Relaxed structures: BaMgGa3

In BaMgGa3, every Ga atom was replaced by Al, Si or In. Each began in the structure of BaMgGa3, and the atoms and the lattice relaxed within its symmetry.

BaMgGa3 (I-4m2), relaxed in AM05 (VASP):
{"group": "I-4m2", "cell": {"a": 4.505, "c": 11.374}, "sites": [["Ba", "2a", 0, 0, 0], ["Ga", "2d", 0, 0.5, 0.75], ["Ga", "4e", 0, 0, 0.3865], ["Mg", "2c", 0, 0.5, 0.25]]}

BaMgGa3 (I-4m2), relaxed in r2SCAN+rVV10 (VASP):
{"group": "I-4m2", "cell": {"a": 4.517, "c": 11.429}, "sites": [["Ba", "2a", 0, 0, 0], ["Ga", "2d", 0, 0.5, 0.75], ["Ga", "4e", 0, 0, 0.3858], ["Mg", "2c", 0, 0.5, 0.25]]}

BaMgGa3 (I-4m2), relaxed in OFR2 (VASP):
{"group": "I-4m2", "cell": {"a": 4.49, "c": 11.339}, "sites": [["Ba", "2a", 0, 0, 0], ["Ga", "2d", 0, 0.5, 0.75], ["Ga", "4e", 0, 0, 0.3861], ["Mg", "2c", 0, 0.5, 0.25]]}

BaMgGa3 (I-4m2), relaxed in HSE06 (our DFT code):
{"group": "I-4m2", "cell": {"a": 4.553, "c": 11.525}, "sites": [["Ba", "2a", 0, 0, 0], ["Ga", "2d", 0, 0.5, 0.75], ["Ga", "4e", 0, 0, 0.3862], ["Mg", "2c", 0, 0.5, 0.25]]}

BaMgGa3 (I-4m2), relaxed in HISS (our DFT code):
{"group": "I-4m2", "cell": {"a": 4.536, "c": 11.476}, "sites": [["Ba", "2a", 0, 0, 0], ["Ga", "2d", 0, 0.5, 0.75], ["Ga", "4e", 0, 0, 0.3864], ["Mg", "2c", 0, 0.5, 0.25]]}

BaMgAl3 (I-4m2), relaxed in AM05 (VASP):
{"group": "I-4m2", "cell": {"a": 4.573, "c": 11.689}, "sites": [["Al", "2d", 0, 0.5, 0.75], ["Al", "4e", 0, 0, 0.3865], ["Ba", "2a", 0, 0, 0], ["Mg", "2c", 0, 0.5, 0.25]]}

BaMgAl3 (I-4m2), relaxed in r2SCAN+rVV10 (VASP):
{"group": "I-4m2", "cell": {"a": 4.609, "c": 11.741}, "sites": [["Al", "2d", 0, 0.5, 0.75], ["Al", "4e", 0, 0, 0.3858], ["Ba", "2a", 0, 0, 0], ["Mg", "2c", 0, 0.5, 0.25]]}

BaMgAl3 (I-4m2), relaxed in OFR2 (VASP):
{"group": "I-4m2", "cell": {"a": 4.586, "c": 11.707}, "sites": [["Al", "2d", 0, 0.5, 0.75], ["Al", "4e", 0, 0, 0.3859], ["Ba", "2a", 0, 0, 0], ["Mg", "2c", 0, 0.5, 0.25]]}

BaMgSi3 (I-4m2), unstable to distortion according to a learned potential, relaxed in PBEsol (our DFT code):
{"group": "I-4m2", "cell": {"a": 4.438, "c": 10.968}, "sites": [["Ba", "2a", 0, 0, 0], ["Mg", "2c", 0, 0.5, 0.25], ["Si", "2d", 0, 0.5, 0.75], ["Si", "4e", 0, 0, 0.3814]]}

BaMgSi3 (I-4m2), unstable to distortion according to a learned potential, relaxed in AM05 (VASP):
{"group": "I-4m2", "cell": {"a": 4.432, "c": 10.959}, "sites": [["Ba", "2a", 0, 0, 0], ["Mg", "2c", 0, 0.5, 0.25], ["Si", "2d", 0, 0.5, 0.75], ["Si", "4e", 0, 0, 0.3814]]}

BaMgSi3 (I-4m2), unstable to distortion according to a learned potential, relaxed in r2SCAN+rVV10 (VASP):
{"group": "I-4m2", "cell": {"a": 4.449, "c": 11.213}, "sites": [["Ba", "2a", 0, 0, 0], ["Mg", "2c", 0, 0.5, 0.25], ["Si", "2d", 0, 0.5, 0.75], ["Si", "4e", 0, 0, 0.3778]]}

BaMgSi3 (I-4m2), unstable to distortion according to a learned potential, relaxed in OFR2 (VASP):
{"group": "I-4m2", "cell": {"a": 4.443, "c": 11.12}, "sites": [["Ba", "2a", 0, 0, 0], ["Mg", "2c", 0, 0.5, 0.25], ["Si", "2d", 0, 0.5, 0.75], ["Si", "4e", 0, 0, 0.3791]]}

BaMgSi3 (I-4m2), unstable to distortion according to a learned potential, relaxed in HSE06 (our DFT code):
{"group": "I-4m2", "cell": {"a": 4.46, "c": 11.195}, "sites": [["Ba", "2a", 0, 0, 0], ["Mg", "2c", 0, 0.5, 0.25], ["Si", "2d", 0, 0.5, 0.75], ["Si", "4e", 0, 0, 0.3795]]}

BaMgSi3 (I-4m2), unstable to distortion according to a learned potential, relaxed in HISS (our DFT code):
{"group": "I-4m2", "cell": {"a": 4.443, "c": 11.221}, "sites": [["Ba", "2a", 0, 0, 0], ["Mg", "2c", 0, 0.5, 0.25], ["Si", "2d", 0, 0.5, 0.75], ["Si", "4e", 0, 0, 0.3787]]}

BaMgIn3 (I-4m2), relaxed in r2SCAN+rVV10 (VASP):
{"group": "I-4m2", "cell": {"a": 4.808, "c": 12.547}, "sites": [["Ba", "2a", 0, 0, 0], ["In", "2d", 0, 0.5, 0.75], ["In", "4e", 0, 0, 0.3862], ["Mg", "2c", 0, 0.5, 0.25]]}

BaMgIn3 (I-4m2), relaxed in OFR2 (VASP):
{"group": "I-4m2", "cell": {"a": 4.783, "c": 12.468}, "sites": [["Ba", "2a", 0, 0, 0], ["In", "2d", 0, 0.5, 0.75], ["In", "4e", 0, 0, 0.3862], ["Mg", "2c", 0, 0.5, 0.25]]}

BaMgIn3 (I-4m2), relaxed in HSE06 (our DFT code):
{"group": "I-4m2", "cell": {"a": 4.844, "c": 12.614}, "sites": [["Ba", "2a", 0, 0, 0], ["In", "2d", 0, 0.5, 0.75], ["In", "4e", 0, 0, 0.3864], ["Mg", "2c", 0, 0.5, 0.25]]}

BaMgIn3 (I-4m2), relaxed in HISS (our DFT code):
{"group": "I-4m2", "cell": {"a": 4.83, "c": 12.569}, "sites": [["Ba", "2a", 0, 0, 0], ["In", "2d", 0, 0.5, 0.75], ["In", "4e", 0, 0, 0.3864], ["Mg", "2c", 0, 0.5, 0.25]]}

BaMgAl3 (I-4m2), held on the lattice of BaMgGa3, relaxed in r2SCAN (our DFT code):
{"group": "I-4m2", "cell": {"a": 4.539, "c": 11.485}, "sites": [["Al", "2d", 0, 0.5, 0.75], ["Al", "4e", 0, 0, 0.3858], ["Ba", "2a", 0, 0, 0], ["Mg", "2c", 0, 0.5, 0.25]]}

BaMgAl3 (I-4m2), held on the lattice of BaMgGa3, relaxed in PBEsol (our DFT code):
{"group": "I-4m2", "cell": {"a": 4.5, "c": 11.358}, "sites": [["Al", "2d", 0, 0.5, 0.75], ["Al", "4e", 0, 0, 0.3863], ["Ba", "2a", 0, 0, 0], ["Mg", "2c", 0, 0.5, 0.25]]}

BaMgAl3 (I-4m2), held on the lattice of BaMgGa3, relaxed in AM05 (VASP):
{"group": "I-4m2", "cell": {"a": 4.505, "c": 11.375}, "sites": [["Al", "2d", 0, 0.5, 0.75], ["Al", "4e", 0, 0, 0.3864], ["Ba", "2a", 0, 0, 0], ["Mg", "2c", 0, 0.5, 0.25]]}

BaMgAl3 (I-4m2), held on the lattice of BaMgGa3, relaxed in r2SCAN+rVV10 (VASP):
{"group": "I-4m2", "cell": {"a": 4.516, "c": 11.427}, "sites": [["Al", "2d", 0, 0.5, 0.75], ["Al", "4e", 0, 0, 0.3858], ["Ba", "2a", 0, 0, 0], ["Mg", "2c", 0, 0.5, 0.25]]}

BaMgAl3 (I-4m2), held on the lattice of BaMgGa3, relaxed in OFR2 (VASP):
{"group": "I-4m2", "cell": {"a": 4.49, "c": 11.339}, "sites": [["Al", "2d", 0, 0.5, 0.75], ["Al", "4e", 0, 0, 0.3859], ["Ba", "2a", 0, 0, 0], ["Mg", "2c", 0, 0.5, 0.25]]}

BaMgAl3 (I-4m2), held on the lattice of BaMgGa3, relaxed in HSE06 (our DFT code):
{"group": "I-4m2", "cell": {"a": 4.554, "c": 11.523}, "sites": [["Al", "2d", 0, 0.5, 0.75], ["Al", "4e", 0, 0, 0.3861], ["Ba", "2a", 0, 0, 0], ["Mg", "2c", 0, 0.5, 0.25]]}

BaMgAl3 (I-4m2), held on the lattice of BaMgGa3, relaxed in HISS (our DFT code):
{"group": "I-4m2", "cell": {"a": 4.537, "c": 11.474}, "sites": [["Al", "2d", 0, 0.5, 0.75], ["Al", "4e", 0, 0, 0.3862], ["Ba", "2a", 0, 0, 0], ["Mg", "2c", 0, 0.5, 0.25]]}
